Monoclinic VSnS2Se2 from first principles

The starting structure is that of SnSe2 (P-3m1), with 1/2 of the Se replaced by S and 1/2 of the Sn replaced by V in one ordered arrangement.

How was it computed?
Structure relaxed by PBE+D3(BJ) in the program VASP. Also run on that structure: LDA (GPAW).

Computing times, on virtual CPUs of a shared server
Method | k-points | One run
PBE+D3(BJ) (VASP) | 10×6×10 | not given
LDA (GPAW) | 10×6×10 | 5.7 min on 8 CPUs
One run is the wall time to compute the 6-atom cell from scratch, at fixed geometry with those k-points, plus any analysis of its bands, orbitals and charges, which differs between methods.

The density of states is a broadened average over interpolated bands, and can be 20% or more from the value at the Fermi level itself. The formation energy's elemental references include the S8 molecule. Bulk VSnS2Se2 was computed with parallel spins. At its relaxed geometry under PBE+D3(BJ), one antiparallel start ends about 25 meV per magnetic atom higher, and no other order was tried.

Where are the atoms?
The crystal is monoclinic (C2/m). Its primitive cell in extended XYZ format, in Å:
6
Lattice="0 3.4905 0 -2.803 0 5.8463 6.3501 -1.7452 -0.1924" pbc="T T T"
S 4.186 1.745 1.268
S -0.639 0 4.386
V -1.402 1.745 2.923
Se 2.674 0 3.786
Se 0.873 1.745 1.868
Sn 0 0 0

What does the calculation predict?
Method | Formation energy (eV/atom) | Spin moment per atom (μB) | Volume per atom (Å³) | Density of states at E_F (states/eV per atom)
PBE+D3(BJ) | −0.527 | 0.13 | 21.28 | 0.56
LDA | n/a | 0.06 | n/a | 0.59

It has no band gap in PBE+D3(BJ).